Relaxed structures: B4SbP3

In B4SbP3, every P atom was replaced by N or As. Each began in the structure of B4SbP3, and the atoms and the lattice relaxed within its symmetry.

B4SbN3 (P-43m), relaxed in PBE (VASP):
{"group": "P-43m", "cell": {"a": 4.138}, "sites": [["B", "4e", 0.2833, 0.2833, 0.2833], ["N", "3c", 0, 0.5, 0.5], ["Sb", "1a", 0, 0, 0]]}

B4SbAs3 (P-43m), relaxed in PBE (VASP):
{"group": "P-43m", "cell": {"a": 4.938}, "sites": [["As", "3c", 0, 0.5, 0.5], ["B", "4e", 0.2597, 0.2597, 0.2597], ["Sb", "1a", 0, 0, 0]]}

B4SbAs3 (P-43m), held on the lattice of B4SbP3, relaxed in PBE (VASP):
{"group": "P-43m", "cell": {"a": 4.73}, "sites": [["As", "3c", 0, 0.5, 0.5], ["B", "4e", 0.261, 0.261, 0.261], ["Sb", "1a", 0, 0, 0]]}
